Cubic Sr2SbVO6 from first principles

Sr2SbVO6 was modelled from Ba2BiVO6 (I4/m; itself made from SrTiO3 by substitution) by replacing Bi by Sb, then replacing Ba by Sr.

VASP relaxed the cell in PBEsol, with PBE PAW potentials (O, V_sv, Sr_sv, Sb), a 520 eV cutoff, Gaussian smearing of 0.1 eV. That geometry also served for PBE+U (GPAW; U = 3.25 eV on V 3d). A copy was also relaxed with the machine-learned potential PET-OMat-S.

Computing times, on virtual CPUs of a shared server
Method | k-points | One run
PBEsol (VASP) | 8×8×8 | 3.8 min on 1 CPU
r2SCAN (VASP) | 8×8×8 | 4.3 min on 4 CPUs
PET-OMat-S | n/a | under 1 s on 1 CPU
One run is the wall time to compute the 10-atom cell from scratch, at fixed geometry with those k-points, plus any analysis of its bands, orbitals and charges, which differs between methods.

A machine-learned potential finds that this structure, once disturbed, distorts and gains at least 17 meV per atom. PBEsol often misses the gap of magnetic compounds like this one. Bulk Sr2SbVO6 was computed with parallel spins. At its relaxed geometry under PBEsol, one antiparallel start ends about 90 meV per magnetic atom higher, and no other order was tried.

Formation energy (eV/atom): PBEsol gives −2.428
Spin moment per atom (μB): PBEsol gives 0.20, PBE+U gives 0.20
Volume per atom (Å³): PBEsol gives 12.38, PET-OMat-S gives 13.03
Bulk modulus (GPa): PET-OMat-S gives 151

It has no band gap in PBEsol, and the states at the Fermi level are mainly V d.

At 0 K, PET-OMat-S finds it unstable, with imaginary vibration at the zone centre (down to 144i cm⁻¹).

data_Sr2SbVO6
_symmetry_space_group_name_H-M 'Fm-3m'
_symmetry_Int_Tables_number 225
_cell_length_a 7.912
_cell_length_b 7.912
_cell_length_c 7.912
_cell_angle_alpha 90
_cell_angle_beta 90
_cell_angle_gamma 90
loop_
_atom_site_label
_atom_site_fract_x
_atom_site_fract_y
_atom_site_fract_z
O1 0 0 0.2504
V1 0 0 0
Sr1 0.25 0.25 0.25
Sb1 0 0 0.5